Relaxed structures: ScAg3Al2

In ScAg3Al2, one Sc atom in 6 was replaced by Nb, Hf or Ta. All runs used one cell of 36 atoms, in which the atoms and the lattice relaxed.

ScAg3Al2 (P63/mmc), relaxed in r2SCAN (our DFT code) (doubtful: the k-mesh, or the interpolation on it, may be too coarse):
{"group": "P6_3/mmc", "cell": {"a": 4.508, "c": 11.97}, "sites": [["Ag", "2a", 0, 0, 0], ["Ag", "4f", "1/3", "2/3", 0.122], ["Al", "4f", "1/3", "2/3", 0.6158], ["Sc", "2b", 0, 0, 0.25]]}

ScAg3Al2 (P63/mmc), relaxed in PBEsol (our DFT code):
{"group": "P6_3/mmc", "cell": {"a": 4.457, "c": 11.998}, "sites": [["Ag", "2a", 0, 0, 0], ["Ag", "4f", "1/3", "2/3", 0.6298], ["Al", "4f", "1/3", "2/3", 0.1032], ["Sc", "2b", 0, 0, 0.25]]}

ScAg3Al2 (P63/mmc), relaxed in mBEEF (VASP):
{"group": "P6_3/mmc", "cell": {"a": 4.411, "c": 12.491}, "sites": [["Ag", "2a", 0, 0, 0], ["Ag", "4f", "1/3", "2/3", 0.1363], ["Al", "4f", "1/3", "2/3", 0.5834], ["Sc", "2b", 0, 0, 0.25]]}

ScAg3Al2 (P63/mmc), relaxed in HSE06 (our DFT code):
{"group": "P6_3/mmc", "cell": {"a": 4.532, "c": 12.02}, "sites": [["Ag", "2a", 0, 0, 0], ["Ag", "4f", "1/3", "2/3", 0.6219], ["Al", "4f", "1/3", "2/3", 0.1177], ["Sc", "2b", 0, 0, 0.25]]}

Nb substituting for Sc in ScAg3Al2 (P63/mmc), 1 in 6, relaxed in r2SCAN (our DFT code):
{"group": "P-62m", "cell": {"a": 7.787, "c": 11.939}, "sites": [["Ag", "2e", 0, 0, 0.2479], ["Ag", "4h", "1/3", "2/3", 0.2494], ["Ag", "6i", 0, 0.3346, 0.1308], ["Ag", "6i", 0, 0.6543, 0.3697], ["Al", "6i", 0, 0.3169, 0.3742], ["Al", "6i", 0, 0.6681, 0.1294], ["Nb", "1b", 0, 0, 0.5], ["Sc", "1a", 0, 0, 0], ["Sc", "2c", "1/3", "2/3", 0], ["Sc", "2d", "1/3", "2/3", 0.5]]}

Nb substituting for Sc in ScAg3Al2 (P63/mmc), 1 in 6, relaxed in PBEsol (our DFT code):
{"group": "P-62m", "cell": {"a": 7.724, "c": 11.855}, "sites": [["Ag", "2e", 0, 0, 0.2485], ["Ag", "4h", "1/3", "2/3", 0.2502], ["Ag", "6i", 0, 0.3337, 0.1253], ["Ag", "6i", 0, 0.6565, 0.3756], ["Al", "6i", 0, 0.3197, 0.3672], ["Al", "6i", 0, 0.6671, 0.1384], ["Nb", "1b", 0, 0, 0.5], ["Sc", "1a", 0, 0, 0], ["Sc", "2c", "1/3", "2/3", 0], ["Sc", "2d", "1/3", "2/3", 0.5]]}

Nb substituting for Sc in ScAg3Al2 (P63/mmc), 1 in 6, relaxed in mBEEF (VASP):
{"group": "P-62m", "cell": {"a": 7.652, "c": 12.279}, "sites": [["Ag", "2e", 0, 0, 0.252], ["Ag", "4h", "1/3", "2/3", 0.247], ["Ag", "6i", 0, 0.3368, 0.1148], ["Ag", "6i", 0, 0.6668, 0.3822], ["Al", "6i", 0, 0.3344, 0.3373], ["Al", "6i", 0, 0.6746, 0.1516], ["Nb", "1a", 0, 0, 0], ["Sc", "1b", 0, 0, 0.5], ["Sc", "2c", "1/3", "2/3", 0], ["Sc", "2d", "1/3", "2/3", 0.5]]}

Nb substituting for Sc in ScAg3Al2 (P63/mmc), 1 in 6, relaxed in HSE06 (our DFT code):
{"group": "P-62m", "cell": {"a": 7.828, "c": 11.971}, "sites": [["Ag", "2e", 0, 0, 0.247], ["Ag", "4h", "1/3", "2/3", 0.249], ["Ag", "6i", 0, 0.3355, 0.1302], ["Ag", "6i", 0, 0.652, 0.37], ["Al", "6i", 0, 0.3136, 0.3755], ["Al", "6i", 0, 0.669, 0.1273], ["Nb", "1b", 0, 0, 0.5], ["Sc", "1a", 0, 0, 0], ["Sc", "2c", "1/3", "2/3", 0], ["Sc", "2d", "1/3", "2/3", 0.5]]}

Hf substituting for Sc in ScAg3Al2 (P63/mmc), 1 in 6, relaxed in r2SCAN (our DFT code):
{"group": "P-62m", "cell": {"a": 7.802, "c": 11.964}, "sites": [["Ag", "2e", 0, 0, 0.2496], ["Ag", "4h", "1/3", "2/3", 0.2499], ["Ag", "6i", 0, 0.3335, 0.1295], ["Ag", "6i", 0, 0.6631, 0.3707], ["Al", "6i", 0, 0.3292, 0.3701], ["Al", "6i", 0, 0.6669, 0.1316], ["Hf", "1b", 0, 0, 0.5], ["Sc", "1a", 0, 0, 0], ["Sc", "2c", "1/3", "2/3", 0], ["Sc", "2d", "1/3", "2/3", 0.5]]}

Hf substituting for Sc in ScAg3Al2 (P63/mmc), 1 in 6, relaxed in PBEsol (our DFT code):
{"group": "P-62m", "cell": {"a": 7.731, "c": 11.922}, "sites": [["Ag", "2e", 0, 0, 0.2504], ["Ag", "4h", "1/3", "2/3", 0.2499], ["Ag", "6i", 0, 0.3356, 0.1224], ["Ag", "6i", 0, 0.6667, 0.3773], ["Al", "6i", 0, 0.3334, 0.3577], ["Al", "6i", 0, 0.6694, 0.1395], ["Hf", "1a", 0, 0, 0], ["Sc", "1b", 0, 0, 0.5], ["Sc", "2c", "1/3", "2/3", 0], ["Sc", "2d", "1/3", "2/3", 0.5]]}

Hf substituting for Sc in ScAg3Al2 (P63/mmc), 1 in 6, relaxed in mBEEF (VASP):
{"group": "P-62m", "cell": {"a": 7.637, "c": 12.435}, "sites": [["Ag", "2e", 0, 0, 0.2504], ["Ag", "4h", "1/3", "2/3", 0.2492], ["Ag", "6i", 0, 0.3325, 0.1134], ["Ag", "6i", 0, 0.6665, 0.3851], ["Al", "6i", 0, 0.3335, 0.3343], ["Al", "6i", 0, 0.668, 0.1621], ["Hf", "1a", 0, 0, 0], ["Sc", "1b", 0, 0, 0.5], ["Sc", "2c", "1/3", "2/3", 0], ["Sc", "2d", "1/3", "2/3", 0.5]]}

Hf substituting for Sc in ScAg3Al2 (P63/mmc), 1 in 6, relaxed in HSE06 (our DFT code):
{"group": "P-62m", "cell": {"a": 7.842, "c": 12.014}, "sites": [["Ag", "2e", 0, 0, 0.2494], ["Ag", "4h", "1/3", "2/3", 0.2497], ["Ag", "6i", 0, 0.3337, 0.129], ["Ag", "6i", 0, 0.6624, 0.3708], ["Al", "6i", 0, 0.3286, 0.3711], ["Al", "6i", 0, 0.6671, 0.13], ["Hf", "1b", 0, 0, 0.5], ["Sc", "1a", 0, 0, 0], ["Sc", "2c", "1/3", "2/3", 0], ["Sc", "2d", "1/3", "2/3", 0.5]]}

Ta substituting for Sc in ScAg3Al2 (P63/mmc), 1 in 6, relaxed in r2SCAN (our DFT code):
{"group": "P-62m", "cell": {"a": 7.786, "c": 11.929}, "sites": [["Ag", "2e", 0, 0, 0.2494], ["Ag", "4h", "1/3", "2/3", 0.2499], ["Ag", "6i", 0, 0.3342, 0.131], ["Ag", "6i", 0, 0.6556, 0.3709], ["Al", "6i", 0, 0.3181, 0.3745], ["Al", "6i", 0, 0.6678, 0.1299], ["Sc", "1a", 0, 0, 0], ["Sc", "2c", "1/3", "2/3", 0], ["Sc", "2d", "1/3", "2/3", 0.5], ["Ta", "1b", 0, 0, 0.5]]}

Ta substituting for Sc in ScAg3Al2 (P63/mmc), 1 in 6, relaxed in PBEsol (our DFT code):
{"group": "P-62m", "cell": {"a": 7.722, "c": 11.852}, "sites": [["Ag", "2e", 0, 0, 0.2498], ["Ag", "4h", "1/3", "2/3", 0.2506], ["Ag", "6i", 0, 0.3334, 0.1253], ["Ag", "6i", 0, 0.6586, 0.3765], ["Al", "6i", 0, 0.3218, 0.3673], ["Al", "6i", 0, 0.6668, 0.1389], ["Sc", "1a", 0, 0, 0], ["Sc", "2c", "1/3", "2/3", 0], ["Sc", "2d", "1/3", "2/3", 0.5], ["Ta", "1b", 0, 0, 0.5]]}

Ta substituting for Sc in ScAg3Al2 (P63/mmc), 1 in 6, relaxed in mBEEF (VASP):
{"group": "P-62m", "cell": {"a": 7.645, "c": 12.284}, "sites": [["Ag", "2e", 0, 0, 0.25], ["Ag", "4h", "1/3", "2/3", 0.2532], ["Ag", "6i", 0, 0.3332, 0.1177], ["Ag", "6i", 0, 0.6658, 0.3862], ["Al", "6i", 0, 0.3275, 0.348], ["Al", "6i", 0, 0.6659, 0.1634], ["Sc", "1a", 0, 0, 0], ["Sc", "2c", "1/3", "2/3", 0], ["Sc", "2d", "1/3", "2/3", 0.5], ["Ta", "1b", 0, 0, 0.5]]}

Ta substituting for Sc in ScAg3Al2 (P63/mmc), 1 in 6, relaxed in HSE06 (our DFT code):
{"group": "P-62m", "cell": {"a": 7.826, "c": 11.968}, "sites": [["Ag", "2e", 0, 0, 0.2485], ["Ag", "4h", "1/3", "2/3", 0.2495], ["Ag", "6i", 0, 0.335, 0.1302], ["Ag", "6i", 0, 0.6537, 0.371], ["Al", "6i", 0, 0.3156, 0.3756], ["Al", "6i", 0, 0.6686, 0.1277], ["Sc", "1a", 0, 0, 0], ["Sc", "2c", "1/3", "2/3", 0], ["Sc", "2d", "1/3", "2/3", 0.5], ["Ta", "1b", 0, 0, 0.5]]}
